Relaxed structures: MgZn5O6

In MgZn5O6, one Zn atom in 10 (site 3 of 3) was replaced by Al, Cu or In. All runs used one cell of 24 atoms, in which the atoms and the lattice relaxed.

Al substituting for Zn (site 3 of 3) in MgZn5O6 (R3), 1 in 10, relaxed in PBE (VASP):
24
Lattice="-5.6904 0 0 2.8452 4.9281 0 2.8452 1.6427 -10.5605" pbc="T T T"
Zn -2.845 1.643 -10.521
O 2.845 4.928 -8.611
O -2.845 1.643 -8.461
O 0 3.285 -8.509
Zn 0.921 1.621 -7.937
Zn -1.902 3.32 -7.937
Zn 0.981 4.915 -7.937
O 0.883 1.48 -5.834
O -2.005 3.424 -5.834
O 1.122 4.953 -5.834
Mg -2.845 1.643 -5.313
Zn 0 3.285 -5.266
Al 2.845 4.928 -5.26
O 2.845 4.928 -3.454
O -2.845 1.643 -3.339
O 0 3.285 -3.277
Zn 0.97 1.636 -2.633
Zn -1.913 3.27 -2.633
Zn 0.944 4.95 -2.633
O 0.939 1.638 -0.64
O -1.896 3.296 -0.64
O 0.957 4.922 -0.64
Zn -2.845 1.643 0
Mg 0 3.285 -0.045

Cu substituting for Zn (site 3 of 3) in MgZn5O6 (R3), 1 in 10, spin-polarized, relaxed in PBE (VASP):
24
Lattice="-5.6954 0 0 2.8477 4.9324 0 2.8477 1.6441 -10.5439" pbc="T T T"
Zn -2.848 1.644 -10.537
O 2.848 4.932 -8.571
O -2.848 1.644 -8.521
O 0 3.288 -8.542
Zn 0.935 1.635 -7.892
Zn -1.899 3.305 -7.892
Zn 0.964 4.925 -7.892
O 0.966 1.66 -5.89
O -1.893 3.265 -5.89
O 0.927 4.939 -5.89
Mg -2.848 1.644 -5.271
Zn 0 3.288 -5.278
Cu 2.848 4.932 -5.282
O -2.848 1.644 -3.284
O 0 3.288 -3.254
O 2.848 4.932 -3.289
Zn 0.958 1.638 -2.639
Zn -1.908 3.284 -2.639
Zn 0.951 4.943 -2.639
O 0.941 1.651 -0.63
O -1.888 3.292 -0.63
O 0.947 4.922 -0.63
Zn -2.848 1.644 -0.012
Mg 0 3.288 -0.017

In substituting for Zn (site 3 of 3) in MgZn5O6 (R3), 1 in 10, relaxed in PBE (VASP):
24
Lattice="-5.7585 0 0 2.8793 4.987 0 2.8793 1.6623 -10.6945" pbc="T T T"
Mg 2.879 4.987 -10.669
O -2.879 1.662 -8.699
O 0 3.325 -8.685
O 2.879 4.987 -8.654
Zn 0.969 1.678 -8.089
Zn -1.91 3.309 -8.089
Zn 0.941 4.987 -8.089
O 1.021 1.735 -6.03
O -1.888 3.236 -6.03
O 0.867 5.004 -6.03
Mg -2.879 1.662 -5.332
Zn 0 3.325 -5.318
In 2.879 4.987 -5.347
O -2.879 1.662 -3.336
O 0 3.325 -3.301
O 2.879 4.987 -3.209
Zn 0.99 1.694 -2.612
Zn -1.907 3.283 -2.612
Zn 0.917 4.998 -2.612
O 0.953 1.688 -0.61
O -1.894 3.318 -0.61
O 0.941 4.969 -0.61
Zn -2.879 1.662 -0.013
Zn 2.879 4.987 -0.04
